Relaxed structures: Sc3InS6

In Sc3InS6, every Sc atom was replaced by Al or Y. Each began in the structure of Sc3InS6, and the atoms and the lattice relaxed within its symmetry.

Sc3InS6 (R3), relaxed in r2SCAN (our DFT code):
{"group": "R3", "cell": {"a": 6.495, "c": 17.627}, "sites": [["In", "3a", 0, 0, 0.2982], ["S", "9b", 0.0233, 0.668, 0.0695], ["S", "9b", 0.0338, 0.3564, 0.5692], ["Sc", "3a", 0, 0, 0], ["Sc", "3a", 0, 0, 0.495], ["Sc", "3a", 0, 0, 0.8043]]}

Sc3InS6 (R3), relaxed in WC (GPAW):
{"group": "R3", "cell": {"a": 6.442, "c": 17.463}, "sites": [["In", "3a", 0, 0, 0.7022], ["S", "9b", 0.0018, 0.689, 0.5971], ["S", "9b", 0.0138, 0.3115, 0.0973], ["Sc", "3a", 0, 0, 0.0001], ["Sc", "3a", 0, 0, 0.1953], ["Sc", "3a", 0, 0, 0.5058]]}

Sc3InS6 (R3), relaxed in r2SCAN+rVV10+SOC (our DFT code):
{"group": "R3", "cell": {"a": 6.475, "c": 17.564}, "sites": [["In", "3a", 0, 0, 0.7018], ["S", "9b", 0.0013, 0.6895, 0.5973], ["S", "9b", 0.0112, 0.311, 0.0975], ["Sc", "3a", 0, 0, 0.1957], ["Sc", "3a", 0, 0, 0.505], ["Sc", "3a", 0, 0, 0]]}

Sc3InS6 (R3), relaxed in MS1 (VASP):
{"group": "R3", "cell": {"a": 6.542, "c": 17.687}, "sites": [["In", "3a", 0, 0, 0.2983], ["S", "9b", 0.0254, 0.6685, 0.0695], ["S", "9b", 0.0338, 0.3585, 0.5691], ["Sc", "3a", 0, 0, 0.4957], ["Sc", "3a", 0, 0, 0.8036], ["Sc", "3a", 0, 0, 0.9998]]}

Sc3InS6 (R3), relaxed in LDA (CP2K):
{"group": "R3", "cell": {"a": 6.384, "c": 17.285}, "sites": [["In", "3a", 0, 0, 0.2976], ["S", "9b", 0.0212, 0.6689, 0.0698], ["S", "9b", 0.0367, 0.3539, 0.5694], ["Sc", "3a", 0, 0, 0.4933], ["Sc", "3a", 0, 0, 0.805], ["Sc", "3a", 0, 0, 0.9997]]}

Al3InS6 (R3), relaxed in r2SCAN (our DFT code):
{"group": "R3", "cell": {"a": 6.181, "c": 16.698}, "sites": [["Al", "3a", 0, 0, 0.0039], ["Al", "3a", 0, 0, 0.4959], ["Al", "3a", 0, 0, 0.8033], ["In", "3a", 0, 0, 0.2926], ["S", "9b", 0.0214, 0.6714, 0.0719], ["S", "9b", 0.0541, 0.3587, 0.5673]]}

Al3InS6 (R3), relaxed in r2SCAN+rVV10+SOC (our DFT code):
{"group": "R3", "cell": {"a": 6.166, "c": 16.643}, "sites": [["Al", "3a", 0, 0, 0.1969], ["Al", "3a", 0, 0, 0.5041], ["Al", "3a", 0, 0, 0.9961], ["In", "3a", 0, 0, 0.7077], ["S", "9b", 0.0048, 0.688, 0.5947], ["S", "9b", 0.0251, 0.3873, 0.7659]]}

Al3InS6 (R3), relaxed in MS1 (VASP):
{"group": "R3", "cell": {"a": 6.189, "c": 16.693}, "sites": [["Al", "3a", 0, 0, 0.1969], ["Al", "3a", 0, 0, 0.5039], ["Al", "3a", 0, 0, 0.9963], ["In", "3a", 0, 0, 0.7068], ["S", "9b", 0.0048, 0.6886, 0.5946], ["S", "9b", 0.0267, 0.3882, 0.7663]]}

Al3InS6 (R3), relaxed in HSE06 (VASP):
{"group": "R3", "cell": {"a": 6.163, "c": 16.641}, "sites": [["Al", "3a", 0, 0, 0.1968], ["Al", "3a", 0, 0, 0.5041], ["Al", "3a", 0, 0, 0.9959], ["In", "3a", 0, 0, 0.7081], ["S", "9b", 0.0046, 0.6888, 0.5946], ["S", "9b", 0.026, 0.3882, 0.7659]]}

Al3InS6 (R3), relaxed in LDA (CP2K):
{"group": "R3", "cell": {"a": 6.122, "c": 16.473}, "sites": [["Al", "3a", 0, 0, 0.0045], ["Al", "3a", 0, 0, 0.4961], ["Al", "3a", 0, 0, 0.8025], ["In", "3a", 0, 0, 0.2914], ["S", "9b", 0.0227, 0.6714, 0.072], ["S", "9b", 0.0563, 0.3595, 0.5676]]}

Y3InS6 (R3), relaxed in PBEsol (our DFT code):
{"group": "R3", "cell": {"a": 6.782, "c": 18.06}, "sites": [["In", "3a", 0, 0, 0.2995], ["S", "9b", 0.0052, 0.7059, 0.4], ["S", "9b", 0.0116, 0.3101, 0.9023], ["Y", "3a", 0, 0, 0.0042], ["Y", "3a", 0, 0, 0.5025], ["Y", "3a", 0, 0, 0.8003]]}

Y3InS6 (R3), relaxed in WC (GPAW):
{"group": "R3", "cell": {"a": 6.778, "c": 18.051}, "sites": [["In", "3a", 0, 0, 0.2995], ["S", "9b", 0.0052, 0.7057, 0.4], ["S", "9b", 0.0115, 0.3101, 0.9023], ["Y", "3a", 0, 0, 0.0042], ["Y", "3a", 0, 0, 0.5025], ["Y", "3a", 0, 0, 0.8003]]}

Y3InS6 (R3), relaxed in r2SCAN+rVV10+SOC (our DFT code):
{"group": "R3", "cell": {"a": 6.812, "c": 18.207}, "sites": [["In", "3a", 0, 0, 0.3001], ["S", "9b", 0.0056, 0.7053, 0.3998], ["S", "9b", 0.0132, 0.313, 0.9023], ["Y", "3a", 0, 0, 0.0038], ["Y", "3a", 0, 0, 0.5026], ["Y", "3a", 0, 0, 0.8005]]}

Y3InS6 (R3), relaxed in MS1 (VASP):
{"group": "R3", "cell": {"a": 6.857, "c": 18.341}, "sites": [["In", "3a", 0, 0, 0.3004], ["S", "9b", 0.0048, 0.7054, 0.4], ["S", "9b", 0.013, 0.3121, 0.9023], ["Y", "3a", 0, 0, 0.0034], ["Y", "3a", 0, 0, 0.5025], ["Y", "3a", 0, 0, 0.8002]]}

Y3InS6 (R3), relaxed in HSE06 (VASP):
{"group": "R3", "cell": {"a": 6.818, "c": 18.215}, "sites": [["In", "3a", 0, 0, 0.7003], ["S", "9b", 0.0347, 0.3549, 0.7642], ["S", "9b", 0.0395, 0.672, 0.2667], ["Y", "3a", 0, 0, 0.1996], ["Y", "3a", 0, 0, 0.4976], ["Y", "3a", 0, 0, 0.9962]]}

Y3InS6 (R3), relaxed in LDA (CP2K):
{"group": "R3", "cell": {"a": 6.734, "c": 17.757}, "sites": [["In", "3a", 0, 0, 0.7022], ["S", "9b", 0.0359, 0.3591, 0.7644], ["S", "9b", 0.0399, 0.6716, 0.2665], ["Y", "3a", 0, 0, 0.2008], ["Y", "3a", 0, 0, 0.4967], ["Y", "3a", 0, 0, 0.9943]]}

Al3InS6 (R3), held on the lattice of Sc3InS6, relaxed in r2SCAN (our DFT code):
{"group": "R3", "cell": {"a": 6.495, "c": 17.628}, "sites": [["Al", "3a", 0, 0, 0.1926], ["Al", "3a", 0, 0, 0.5042], ["Al", "3a", 0, 0, 0.9925], ["In", "3a", 0, 0, 0.7061], ["S", "9b", 0.0043, 0.6919, 0.5958], ["S", "9b", 0.0255, 0.3046, 0.1013]]}

Al3InS6 (R3), held on the lattice of Sc3InS6, relaxed in PBEsol (our DFT code):
{"group": "R3", "cell": {"a": 6.441, "c": 17.461}, "sites": [["Al", "3a", 0, 0, 0.004], ["Al", "3a", 0, 0, 0.4953], ["Al", "3a", 0, 0, 0.8054], ["In", "3a", 0, 0, 0.2943], ["S", "9b", 0.0254, 0.6703, 0.0717], ["S", "9b", 0.0556, 0.3639, 0.5664]]}

Al3InS6 (R3), held on the lattice of Sc3InS6, relaxed in r2SCAN+rVV10+SOC (our DFT code):
{"group": "R3", "cell": {"a": 6.475, "c": 17.565}, "sites": [["Al", "3a", 0, 0, 0.1936], ["Al", "3a", 0, 0, 0.5039], ["Al", "3a", 0, 0, 0.9931], ["In", "3a", 0, 0, 0.7063], ["S", "9b", 0.0039, 0.6914, 0.5956], ["S", "9b", 0.0252, 0.3046, 0.1009]]}

Al3InS6 (R3), held on the lattice of Sc3InS6, relaxed in MS1 (VASP):
{"group": "R3", "cell": {"a": 6.542, "c": 17.688}, "sites": [["Al", "3a", 0, 0, 0.0127], ["Al", "3a", 0, 0, 0.4954], ["Al", "3a", 0, 0, 0.81], ["In", "3a", 0, 0, 0.2922], ["S", "9b", 0.0266, 0.6717, 0.0702], ["S", "9b", 0.055, 0.3608, 0.5642]]}

Al3InS6 (R3), held on the lattice of Sc3InS6, relaxed in HSE06 (VASP):
{"group": "R3", "cell": {"a": 6.496, "c": 17.568}, "sites": [["Al", "3a", 0, 0, 0.1922], ["Al", "3a", 0, 0, 0.5051], ["Al", "3a", 0, 0, 0.993], ["In", "3a", 0, 0, 0.7066], ["S", "9b", 0.0041, 0.6928, 0.5956], ["S", "9b", 0.0249, 0.3035, 0.1009]]}

Al3InS6 (R3), held on the lattice of Sc3InS6, relaxed in LDA (CP2K):
{"group": "R3", "cell": {"a": 6.384, "c": 17.286}, "sites": [["Al", "3a", 0, 0, 0.1956], ["Al", "3a", 0, 0, 0.5034], ["Al", "3a", 0, 0, 0.9942], ["In", "3a", 0, 0, 0.7067], ["S", "9b", 0.0034, 0.6922, 0.5952], ["S", "9b", 0.0256, 0.3031, 0.1004]]}
